Relaxed structures: CdSnSb2

In CdSnSb2, one Cd atom in 7 was replaced by Ga or In. All runs used one cell of 28 atoms, in which the atoms and the lattice relaxed.

Ga substituting for Cd in CdSnSb2 (R3m), 1 in 7, relaxed in PBEsol (VASP):
{"group": "R3", "cell": {"a": 12.206, "c": 22.168}, "sites": [["Cd", "9b", 0.0484, 0.2409, 0.6028], ["Cd", "9b", 0.1479, 0.7235, 0.9389], ["Ga", "3a", 0, 0, 0.9399], ["Sb", "3a", 0, 0, 0.064], ["Sb", "3a", 0, 0, 0.5798], ["Sb", "9b", 0.046, 0.2379, 0.7324], ["Sb", "9b", 0.0553, 0.2391, 0.2438], ["Sb", "9b", 0.1409, 0.7107, 0.068], ["Sb", "9b", 0.1497, 0.7116, 0.5804], ["Sn", "3a", 0, 0, 0.4543], ["Sn", "9b", 0.0492, 0.24, 0.118], ["Sn", "9b", 0.1451, 0.712, 0.4531]]}

In substituting for Cd in CdSnSb2 (R3m), 1 in 7, relaxed in PBEsol (VASP):
{"group": "R3", "cell": {"a": 12.274, "c": 22.262}, "sites": [["Cd", "9b", 0.045, 0.2372, 0.1756], ["Cd", "9b", 0.1472, 0.7189, 0.5099], ["In", "3a", 0, 0, 0.5104], ["Sb", "3a", 0, 0, 0.1502], ["Sb", "3a", 0, 0, 0.6407], ["Sb", "9b", 0.047, 0.2383, 0.3045], ["Sb", "9b", 0.0516, 0.2385, 0.816], ["Sb", "9b", 0.1407, 0.715, 0.1493], ["Sb", "9b", 0.1427, 0.7128, 0.6387], ["Sn", "3a", 0, 0, 0.025], ["Sn", "9b", 0.0491, 0.2412, 0.6907], ["Sn", "9b", 0.1435, 0.7134, 0.0232]]}
